Relaxed structures: SmLa

A uniaxial stress strained SmLa along [1-100]. Positive strain is tensile. Indices refer to the conventional cell of the ordered crystal (R-3m). On the cubic axes of the simpler crystal in which La and Sm aren't told apart, [1-100] is of the type <211>. The atoms and the rest of the lattice relaxed, so that the only stress is the imposed one.

SmLa (R-3m), -0.75% uniaxial strain along [1-100], spin-polarized, relaxed in PBE (VASP):
{"group": "C2/m", "cell": {"a": 6.416, "b": 3.741, "c": 6.509, "beta": 108.89}, "sites": [["La", "2a", 0, 0, 0], ["Sm", "2d", 0, 0.5, 0.5]]}

SmLa (R-3m), +0.75% uniaxial strain along [1-100], spin-polarized, relaxed in PBE (VASP):
{"group": "C2/m", "cell": {"a": 6.513, "b": 3.724, "c": 6.532, "beta": 109.75}, "sites": [["La", "2a", 0, 0, 0], ["Sm", "2d", 0, 0.5, 0.5]]}

SmLa (R-3m), +1.5% uniaxial strain along [1-100], spin-polarized, relaxed in PBE (VASP):
{"group": "C2/m", "cell": {"a": 6.562, "b": 3.715, "c": 6.541, "beta": 110.15}, "sites": [["La", "2a", 0, 0, 0], ["Sm", "2d", 0, 0.5, 0.5]]}

SmLa (R-3m), +1.5% uniaxial strain along [1-100], other dimensions held, spin-polarized, relaxed in PBE (VASP):
{"group": "C2/m", "cell": {"a": 6.562, "b": 3.732, "c": 6.529, "beta": 109.57}, "sites": [["La", "2a", 0, 0, 0], ["Sm", "2d", 0, 0.5, 0.5]]}
